Relaxed structures: TiSiC2

In TiSiC2, every Ti atom was replaced by Zr, Hf or W. Each began in the structure of TiSiC2, and the atoms and the lattice relaxed within its symmetry.

TiSiC2 (Cm), relaxed in PBEsol (VASP):
{"group": "Cm", "cell": {"a": 14.153, "b": 3.169, "c": 6.375, "beta": 103.04}, "sites": [["C", "2a", 0.0004, 0, 0.4998], ["C", "2a", 0.008, 0, 0.0033], ["C", "2a", 0.1572, 0.5, 0.3309], ["C", "2a", 0.1588, 0.5, 0.8268], ["C", "2a", 0.3371, 0, 0.1836], ["C", "2a", 0.3384, 0, 0.6556], ["Si", "2a", 0.0818, 0, 0.2929], ["Si", "2a", 0.082, 0, 0.7883], ["Si", "2a", 0.4215, 0, 0.4609], ["Ti", "2a", 0.2481, 0.5, 0.1258], ["Ti", "2a", 0.2495, 0.5, 0.6229], ["Ti", "2a", 0.4173, 0, 0.9593]]}

ZrSiC2 (Cm), relaxed in PBEsol (VASP):
{"group": "Cm", "cell": {"a": 14.751, "b": 3.284, "c": 6.659, "beta": 102.88}, "sites": [["C", "2a", 0.0007, 0, 0.5028], ["C", "2a", 0.1547, 0.5, 0.3475], ["C", "2a", 0.1619, 0.5, 0.8013], ["C", "2a", 0.3483, 0, 0.185], ["C", "2a", 0.351, 0, 0.6687], ["C", "2a", 0.4826, 0.5, 0.9929], ["Si", "2a", 0.0768, 0.5, 0.5379], ["Si", "2a", 0.4195, 0.5, 0.2186], ["Si", "2a", 0.4199, 0.5, 0.7048], ["Zr", "2a", 0.0783, 0.5, 0.034], ["Zr", "2a", 0.2499, 0, 0.3803], ["Zr", "2a", 0.2564, 0, 0.8762]]}

HfSiC2 (Cm), relaxed in PBEsol (VASP):
{"group": "Cm", "cell": {"a": 14.642, "b": 3.276, "c": 6.628, "beta": 103.09}, "sites": [["C", "2a", 0.0154, 0, 0.0063], ["C", "2a", 0.1505, 0.5, 0.3309], ["C", "2a", 0.1534, 0.5, 0.8195], ["C", "2a", 0.3387, 0, 0.1941], ["C", "2a", 0.3434, 0, 0.6513], ["C", "2a", 0.4995, 0.5, 0.4982], ["Hf", "2a", 0.2449, 0.5, 0.1257], ["Hf", "2a", 0.2495, 0.5, 0.6206], ["Hf", "2a", 0.4211, 0, 0.9633], ["Si", "2a", 0.0802, 0, 0.2945], ["Si", "2a", 0.0808, 0, 0.7843], ["Si", "2a", 0.4226, 0, 0.4614]]}

WSiC2 (Cm), relaxed in PBEsol (VASP):
{"group": "Cm", "cell": {"a": 14.333, "b": 3.095, "c": 6.383, "beta": 102.53}, "sites": [["C", "2a", 0.0022, 0, 0.0091], ["C", "2a", 0.0062, 0, 0.4984], ["C", "2a", 0.1498, 0.5, 0.8242], ["C", "2a", 0.1656, 0.5, 0.3339], ["C", "2a", 0.3394, 0, 0.2107], ["C", "2a", 0.3427, 0, 0.6316], ["Si", "2a", 0.0753, 0, 0.7917], ["Si", "2a", 0.0862, 0, 0.2897], ["Si", "2a", 0.4317, 0, 0.461], ["W", "2a", 0.2512, 0.5, 0.1051], ["W", "2a", 0.253, 0.5, 0.6444], ["W", "2a", 0.3966, 0, 0.9502]]}

HfSiC2 (Cm), held on the lattice of TiSiC2, relaxed in PBEsol (VASP):
{"group": "Cm", "cell": {"a": 14.152, "b": 3.169, "c": 6.375, "beta": 103.05}, "sites": [["C", "2a", 0.0018, 0, 0.5069], ["C", "2a", 0.1515, 0.5, 0.3385], ["C", "2a", 0.1656, 0.5, 0.7996], ["C", "2a", 0.3492, 0, 0.1937], ["C", "2a", 0.3505, 0, 0.6665], ["C", "2a", 0.4809, 0.5, 0.9938], ["Hf", "2a", 0.0772, 0.5, 0.0245], ["Hf", "2a", 0.2471, 0, 0.3795], ["Hf", "2a", 0.2596, 0, 0.8815], ["Si", "2a", 0.0769, 0.5, 0.5376], ["Si", "2a", 0.4191, 0.5, 0.7034], ["Si", "2a", 0.4203, 0.5, 0.2244]]}
